Relaxed structures: TaNbB3

A uniaxial stress strained TaNbB3 along [010]. Positive strain is tensile. Indices refer to the conventional cell of the ordered crystal (Amm2). The atoms and the rest of the lattice relaxed, so that the only stress is the imposed one.

TaNbB3 (Amm2), relaxed in r2SCAN (VASP):
{"group": "Amm2", "cell": {"a": 3.121, "b": 3.302, "c": 19.448}, "sites": [["B", "2a", 0, 0, 0.3342], ["B", "2a", 0, 0, 0.5231], ["B", "2a", 0, 0, 0.6156], ["B", "2b", 0.5, 0, 0.3842], ["B", "2b", 0.5, 0, 0.4773], ["B", "2b", 0.5, 0, 0.6652], ["Nb", "2a", 0, 0, 0.2026], ["Nb", "2a", 0, 0, 0.9312], ["Ta", "2b", 0.5, 0, 0.069], ["Ta", "2b", 0.5, 0, 0.7975]]}

TaNbB3 (Amm2), relaxed in PBEsol (GPAW):
{"group": "Amm2", "cell": {"a": 3.11, "b": 3.278, "c": 19.373}, "sites": [["B", "2a", 0, 0, 0.3341], ["B", "2a", 0, 0, 0.5231], ["B", "2a", 0, 0, 0.6158], ["B", "2b", 0.5, 0, 0.3842], ["B", "2b", 0.5, 0, 0.4772], ["B", "2b", 0.5, 0, 0.6655], ["Nb", "2a", 0, 0, 0.2027], ["Nb", "2a", 0, 0, 0.9311], ["Ta", "2b", 0.5, 0, 0.0691], ["Ta", "2b", 0.5, 0, 0.7973]]}

TaNbB3 (Amm2), +0.5% uniaxial strain along [010], relaxed in r2SCAN (VASP):
{"group": "Amm2", "cell": {"a": 3.118, "b": 3.319, "c": 19.422}, "sites": [["B", "2a", 0, 0, 0.3341], ["B", "2a", 0, 0, 0.5231], ["B", "2a", 0, 0, 0.6156], ["B", "2b", 0.5, 0, 0.3842], ["B", "2b", 0.5, 0, 0.4773], ["B", "2b", 0.5, 0, 0.6653], ["Nb", "2a", 0, 0, 0.2026], ["Nb", "2a", 0, 0, 0.9312], ["Ta", "2b", 0.5, 0, 0.069], ["Ta", "2b", 0.5, 0, 0.7976]]}

TaNbB3 (Amm2), +0.5% uniaxial strain along [010], relaxed in PBEsol (GPAW):
{"group": "Amm2", "cell": {"a": 3.106, "b": 3.294, "c": 19.348}, "sites": [["B", "2a", 0, 0, 0.3341], ["B", "2a", 0, 0, 0.5231], ["B", "2a", 0, 0, 0.6158], ["B", "2b", 0.5, 0, 0.3842], ["B", "2b", 0.5, 0, 0.4772], ["B", "2b", 0.5, 0, 0.6656], ["Nb", "2a", 0, 0, 0.2026], ["Nb", "2a", 0, 0, 0.9311], ["Ta", "2b", 0.5, 0, 0.0691], ["Ta", "2b", 0.5, 0, 0.7973]]}

TaNbB3 (Amm2), +1% uniaxial strain along [010], relaxed in r2SCAN (VASP):
{"group": "Amm2", "cell": {"a": 3.114, "b": 3.335, "c": 19.397}, "sites": [["B", "2a", 0, 0, 0.3341], ["B", "2a", 0, 0, 0.5231], ["B", "2a", 0, 0, 0.6157], ["B", "2b", 0.5, 0, 0.3842], ["B", "2b", 0.5, 0, 0.4773], ["B", "2b", 0.5, 0, 0.6653], ["Nb", "2a", 0, 0, 0.2025], ["Nb", "2a", 0, 0, 0.9312], ["Ta", "2b", 0.5, 0, 0.069], ["Ta", "2b", 0.5, 0, 0.7976]]}

TaNbB3 (Amm2), +1% uniaxial strain along [010], relaxed in PBEsol (GPAW):
{"group": "Amm2", "cell": {"a": 3.102, "b": 3.311, "c": 19.323}, "sites": [["B", "2a", 0, 0, 0.334], ["B", "2a", 0, 0, 0.523], ["B", "2a", 0, 0, 0.6158], ["B", "2b", 0.5, 0, 0.3841], ["B", "2b", 0.5, 0, 0.4772], ["B", "2b", 0.5, 0, 0.6656], ["Nb", "2a", 0, 0, 0.2026], ["Nb", "2a", 0, 0, 0.9311], ["Ta", "2b", 0.5, 0, 0.0691], ["Ta", "2b", 0.5, 0, 0.7973]]}

TaNbB3 (Amm2), +1.5% uniaxial strain along [010], relaxed in r2SCAN (VASP):
{"group": "Amm2", "cell": {"a": 3.111, "b": 3.352, "c": 19.373}, "sites": [["B", "2a", 0, 0, 0.334], ["B", "2a", 0, 0, 0.5231], ["B", "2a", 0, 0, 0.6157], ["B", "2b", 0.5, 0, 0.3842], ["B", "2b", 0.5, 0, 0.4773], ["B", "2b", 0.5, 0, 0.6654], ["Nb", "2a", 0, 0, 0.2025], ["Nb", "2a", 0, 0, 0.9312], ["Ta", "2b", 0.5, 0, 0.069], ["Ta", "2b", 0.5, 0, 0.7976]]}

TaNbB3 (Amm2), +1.5% uniaxial strain along [010], relaxed in PBEsol (GPAW):
{"group": "Amm2", "cell": {"a": 3.099, "b": 3.327, "c": 19.298}, "sites": [["B", "2a", 0, 0, 0.334], ["B", "2a", 0, 0, 0.523], ["B", "2a", 0, 0, 0.6158], ["B", "2b", 0.5, 0, 0.3841], ["B", "2b", 0.5, 0, 0.4772], ["B", "2b", 0.5, 0, 0.6657], ["Nb", "2a", 0, 0, 0.2026], ["Nb", "2a", 0, 0, 0.9312], ["Ta", "2b", 0.5, 0, 0.0691], ["Ta", "2b", 0.5, 0, 0.7973]]}

TaNbB3 (Amm2), +1.5% uniaxial strain along [010], other dimensions held, relaxed in r2SCAN (VASP):
{"group": "Amm2", "cell": {"a": 3.121, "b": 3.352, "c": 19.449}, "sites": [["B", "2a", 0, 0, 0.3341], ["B", "2a", 0, 0, 0.5231], ["B", "2a", 0, 0, 0.6156], ["B", "2b", 0.5, 0, 0.3842], ["B", "2b", 0.5, 0, 0.4773], ["B", "2b", 0.5, 0, 0.6653], ["Nb", "2a", 0, 0, 0.2025], ["Nb", "2a", 0, 0, 0.9312], ["Ta", "2b", 0.5, 0, 0.069], ["Ta", "2b", 0.5, 0, 0.7977]]}

TaNbB3 (Amm2), +1.5% uniaxial strain along [010], other dimensions held, relaxed in PBEsol (GPAW):
{"group": "Amm2", "cell": {"a": 3.11, "b": 3.327, "c": 19.373}, "sites": [["B", "2a", 0, 0, 0.334], ["B", "2a", 0, 0, 0.523], ["B", "2a", 0, 0, 0.6158], ["B", "2b", 0.5, 0, 0.3841], ["B", "2b", 0.5, 0, 0.4772], ["B", "2b", 0.5, 0, 0.6656], ["Nb", "2a", 0, 0, 0.2026], ["Nb", "2a", 0, 0, 0.9312], ["Ta", "2b", 0.5, 0, 0.0691], ["Ta", "2b", 0.5, 0, 0.7974]]}
